Relaxed structures: MoAu5

Biaxial strain was applied to MoAu5 in the (0001) plane. Positive strain is tensile. The atoms and the rest of the lattice relaxed, so that the only stress is the imposed one.

MoAu5 (P-62m), spin-polarized, relaxed in HSE06 (doubtful: the run may have ended in a false, metastable or unconverged electronic or spin state):
{"group": "P-62m", "cell": {"a": 4.938, "c": 4.871}, "sites": [["Au", "2c", "1/3", "2/3", 0], ["Au", "3g", 0, 0.3229, 0.5], ["Mo", "1a", 0, 0, 0]]}

MoAu5 (P-62m), -1% biaxial strain in the (0001) plane, spin-polarized, relaxed in r2SCAN:
{"group": "P-62m", "cell": {"a": 4.899, "c": 4.917}, "sites": [["Au", "2c", "1/3", "2/3", 0], ["Au", "3g", 0, 0.3234, 0.5], ["Mo", "1a", 0, 0, 0]]}

MoAu5 (P-62m), -1% biaxial strain in the (0001) plane, spin-polarized, relaxed in PBEsol:
{"group": "P-62m", "cell": {"a": 4.862, "c": 4.841}, "sites": [["Au", "2c", "1/3", "2/3", 0], ["Au", "3g", 0, 0.3235, 0.5], ["Mo", "1a", 0, 0, 0]]}

MoAu5 (P-62m), -1% biaxial strain in the (0001) plane, spin-polarized, relaxed in HSE06:
{"group": "P-62m", "cell": {"a": 4.889, "c": 4.914}, "sites": [["Au", "2c", "1/3", "2/3", 0], ["Au", "3g", 0, 0.3242, 0.5], ["Mo", "1a", 0, 0, 0]]}

MoAu5 (P-62m), +1% biaxial strain in the (0001) plane, spin-polarized, relaxed in r2SCAN:
{"group": "P-62m", "cell": {"a": 4.998, "c": 4.822}, "sites": [["Au", "2c", "1/3", "2/3", 0], ["Au", "3g", 0, 0.321, 0.5], ["Mo", "1a", 0, 0, 0]]}

MoAu5 (P-62m), +1% biaxial strain in the (0001) plane, spin-polarized, relaxed in PBEsol:
{"group": "P-62m", "cell": {"a": 4.96, "c": 4.751}, "sites": [["Au", "2c", "1/3", "2/3", 0], ["Au", "3g", 0, 0.321, 0.5], ["Mo", "1a", 0, 0, 0]]}

MoAu5 (P-62m), +1% biaxial strain in the (0001) plane, spin-polarized, relaxed in HSE06 (doubtful: the run may have ended in a false, metastable or unconverged electronic or spin state):
{"group": "P-62m", "cell": {"a": 4.987, "c": 4.828}, "sites": [["Au", "2c", "1/3", "2/3", 0], ["Au", "3g", 0, 0.322, 0.5], ["Mo", "1a", 0, 0, 0]]}

MoAu5 (P-62m), +2% biaxial strain in the (0001) plane, spin-polarized, relaxed in r2SCAN:
{"group": "P-62m", "cell": {"a": 5.047, "c": 4.776}, "sites": [["Au", "2c", "1/3", "2/3", 0], ["Au", "3g", 0, 0.32, 0.5], ["Mo", "1a", 0, 0, 0]]}

MoAu5 (P-62m), +2% biaxial strain in the (0001) plane, spin-polarized, relaxed in PBEsol:
{"group": "P-62m", "cell": {"a": 5.009, "c": 4.703}, "sites": [["Au", "2c", "1/3", "2/3", 0], ["Au", "3g", 0, 0.3198, 0.5], ["Mo", "1a", 0, 0, 0]]}

MoAu5 (P-62m), +2% biaxial strain in the (0001) plane, spin-polarized, relaxed in HSE06 (doubtful):
{"group": "P-62m", "cell": {"a": 5.037, "c": 4.827}, "sites": [["Au", "2c", "1/3", "2/3", 0], ["Au", "3g", 0, 0.3265, 0.5], ["Mo", "1a", 0, 0, 0]]}

MoAu5 (P-62m), +2% biaxial strain in the (0001) plane, other dimensions held, spin-polarized, relaxed in r2SCAN:
{"group": "P-62m", "cell": {"a": 5.047, "c": 4.869}, "sites": [["Au", "2c", "1/3", "2/3", 0], ["Au", "3g", 0, 0.3201, 0.5], ["Mo", "1a", 0, 0, 0]]}

MoAu5 (P-62m), +2% biaxial strain in the (0001) plane, other dimensions held, spin-polarized, relaxed in PBEsol:
{"group": "P-62m", "cell": {"a": 5.009, "c": 4.796}, "sites": [["Au", "2c", "1/3", "2/3", 0], ["Au", "3g", 0, 0.3198, 0.5], ["Mo", "1a", 0, 0, 0]]}

MoAu5 (P-62m), +2% biaxial strain in the (0001) plane, other dimensions held, spin-polarized, relaxed in HSE06 (doubtful):
{"group": "P-62m", "cell": {"a": 5.037, "c": 4.871}, "sites": [["Au", "2c", "1/3", "2/3", 0], ["Au", "3g", 0, 0.3265, 0.5], ["Mo", "1a", 0, 0, 0]]}
